Relaxed structures: GaAl5N6

One point defect at a time was put into GaAl5N6: N vacancy (site 1 of 3); N vacancy (site 2 of 3); O interstitial. The perfect cell has 36 atoms. Its lattice was held, and the atoms relaxed.

A neutral N vacancy (site 1 of 3) in GaAl5N6 (P31m), 36-atom cell, spin-polarized, relaxed in r2SCAN (VASP):
35
Lattice="-2.6999 -4.6764 5.018 5.3998 0 5.018 -2.6999 4.6764 5.018" pbc="T T T"
N 0.02 0.035 3.025
Ga -2.66 -4.607 4.99
Ga 0.01 0.017 5.017
Al 2.719 1.539 5.025
Al -0.027 3.124 5.025
Al -0.046 -3.081 5.052
Al -2.645 -1.58 5.052
N 0.942 -1.584 5.638
N -1.843 0.023 5.638
N 3.548 -0.023 5.631
N 0.934 1.618 5.627
N -1.794 3.061 5.631
Al -1.764 -3.055 7.548
Al 0.917 -1.568 7.539
Al -1.816 0.01 7.539
Al 3.598 -0.009 7.519
Al 0.903 1.563 7.526
Al -1.807 3.112 7.519
N 0.019 -3.125 8.141
N -2.715 -1.546 8.141
N -0.004 -0.007 8.08
N 2.695 1.54 8.129
N -0.014 3.104 8.129
N 2.723 -1.575 8.164
N -2.725 1.571 8.164
Al 2.686 1.561 10.025
Al 0.009 3.107 10.025
Ga -0.006 -0.011 10.05
N 0.96 -1.629 10.647
N -1.891 0.017 10.647
N 0.917 1.588 10.651
Al 0.896 -1.591 12.539
Al -1.826 -0.019 12.539
Al 0.89 1.542 12.549
N -0.024 -0.041 13.017

A neutral N vacancy (site 1 of 3) in GaAl5N6 (P31m), 36-atom cell, spin-polarized, relaxed in PBEsol (VASP):
35
Lattice="-2.7047 -4.6848 5.025 5.4095 0 5.025 -2.7047 4.6848 5.025" pbc="T T T"
N 0.017 0.029 3.038
Ga -2.668 -4.621 5.013
Ga 0.008 0.013 5.023
Al 2.722 1.544 5.029
Al -0.024 3.129 5.029
Al -0.05 -3.08 5.059
Al -2.642 -1.583 5.059
N 0.941 -1.578 5.647
N -1.837 0.026 5.647
N 3.558 -0.022 5.639
N 0.932 1.614 5.631
N -1.798 3.071 5.639
Al -1.775 -3.074 7.546
Al 3.603 -0.01 7.532
Al 0.904 1.565 7.534
Al -1.81 3.115 7.532
Al 0.917 -1.569 7.551
Al -1.817 0.01 7.551
N 0.014 -3.131 8.144
N -2.718 -1.554 8.144
N -0.003 -0.006 8.098
N 2.7 1.544 8.139
N -0.013 3.11 8.139
N 2.726 -1.579 8.174
N -2.73 1.571 8.174
Al 2.691 1.564 10.039
Al 0.009 3.112 10.039
Ga -0.005 -0.009 10.06
N 0.959 -1.623 10.658
N -1.885 0.019 10.658
N 0.915 1.585 10.663
Al 0.897 -1.59 12.557
Al -1.825 -0.019 12.557
Al 0.893 1.546 12.565
N -0.019 -0.034 13.058

A neutral N vacancy (site 2 of 3) in GaAl5N6 (P31m), 36-atom cell, spin-polarized, relaxed in r2SCAN (VASP):
{"group": "R3m", "cell": {"a": 9.353, "c": 15.054}, "sites": [["Al", "9b", 0.1092, 0.5546, 0.4999], ["Al", "9b", 0.1104, 0.2208, 0.1648], ["Al", "9b", 0.1105, 0.5552, 0.1677], ["Al", "18c", 0.001, 0.3355, 0.0002], ["Ga", "3a", 0, 0, 0.0011], ["Ga", "3a", 0, 0, 0.3292], ["Ga", "3a", 0, 0, 0.6677], ["N", "3a", 0, 0, 0.5375], ["N", "3a", 0, 0, 0.8692], ["N", "9b", 0.103, 0.5515, 0.0434], ["N", "9b", 0.1035, 0.5517, 0.706], ["N", "9b", 0.1042, 0.5521, 0.3739], ["N", "18c", 0.0003, 0.3308, 0.2073]]}

A neutral N vacancy (site 2 of 3) in GaAl5N6 (P31m), 36-atom cell, spin-polarized, relaxed in PBEsol (VASP):
{"group": "R3m", "cell": {"a": 9.37, "c": 15.075}, "sites": [["Al", "9b", 0.1092, 0.5546, 0.4998], ["Al", "9b", 0.1099, 0.2198, 0.1653], ["Al", "9b", 0.1106, 0.5553, 0.1678], ["Al", "18c", 0.0008, 0.3322, 0.3336], ["Ga", "3a", 0, 0, 0.0002], ["Ga", "3a", 0, 0, 0.3294], ["Ga", "3a", 0, 0, 0.6675], ["N", "3a", 0, 0, 0.5379], ["N", "3a", 0, 0, 0.8693], ["N", "9b", 0.1042, 0.5521, 0.0432], ["N", "9b", 0.1051, 0.5525, 0.3736], ["N", "9b", 0.1051, 0.5526, 0.7062], ["N", "18c", 0.0002, 0.3308, 0.2073]]}

A neutral O interstitial in GaAl5N6 (P31m), 36-atom cell, relaxed in r2SCAN (VASP):
37
Lattice="-2.6999 -4.6764 5.018 5.3998 0 5.018 -2.6999 4.6764 5.018" pbc="T T T"
N -0.017 -0.019 3.086
Al 2.698 -1.551 5.048
Ga 0.008 0.002 5.046
Ga 5.354 -0.007 5.043
Al 0.017 3.076 5.044
Al -0.004 -3.127 5.065
Al -2.706 1.546 5.067
Al 2.724 1.604 5.501
N -1.828 -3.09 5.584
N 0.933 -1.581 5.611
N -1.843 -0.011 5.658
N 3.546 -0.029 5.734
N 0.897 1.584 5.739
N -1.776 3.072 5.65
Al -1.916 -3.141 7.45
Al 0.91 -1.564 7.509
N -0.089 -3.266 7.64
Al -1.811 -0.018 7.565
Al 3.587 -0.045 7.615
Al 0.864 1.545 7.618
Al -1.802 3.091 7.562
N -0.004 -0.015 8.096
N -2.671 -1.595 8.19
N 2.69 -1.564 8.161
N -2.709 1.539 8.163
N 2.696 1.554 8.157
N -0.006 3.098 8.175
O 0.31 -2.598 8.887
Al 2.664 -1.558 10.058
Ga 0.022 -0.03 10.057
N -1.83 -0.05 10.603
N 0.915 1.602 10.678
N 0.979 -1.506 10.872
Al -1.782 -0.12 12.47
Al 0.892 1.566 12.584
Al 0.929 -1.523 12.702
N -0.042 0.011 13.141

A neutral O interstitial in GaAl5N6 (P31m), 36-atom cell, relaxed in PBEsol (VASP):
37
Lattice="-2.7047 -4.6848 5.025 5.4095 0 5.025 -2.7047 4.6848 5.025" pbc="T T T"
N -0.014 -0.019 3.097
Ga 0.007 0.003 5.05
Al -0.004 -3.132 5.073
Al 2.704 -1.554 5.055
Ga 5.363 -0.007 5.051
Al -2.712 1.547 5.072
Al 0.017 3.082 5.053
Al 2.728 1.605 5.52
N -1.832 -3.102 5.59
N 0.931 -1.577 5.612
N -1.84 -0.014 5.66
N 3.56 -0.031 5.741
N 0.892 1.579 5.746
N -1.783 3.083 5.654
Al -1.919 -3.147 7.461
Al 0.914 -1.56 7.513
Al -1.814 -0.019 7.574
Al 3.597 -0.047 7.628
Al 0.863 1.546 7.631
Al -1.806 3.097 7.572
N -0.085 -3.265 7.659
N -0.005 -0.017 8.113
N -2.674 -1.597 8.201
N 2.694 -1.569 8.17
N -2.715 1.541 8.172
N 2.7 1.557 8.163
N -0.007 3.105 8.184
O 0.315 -2.602 8.903
Al 2.665 -1.563 10.07
Ga 0.021 -0.031 10.068
N -1.828 -0.048 10.615
N 0.912 1.597 10.688
N 0.976 -1.5 10.887
Al -1.784 -0.119 12.488
Al 0.893 1.566 12.601
Al 0.931 -1.523 12.724
N -0.043 0.012 13.168
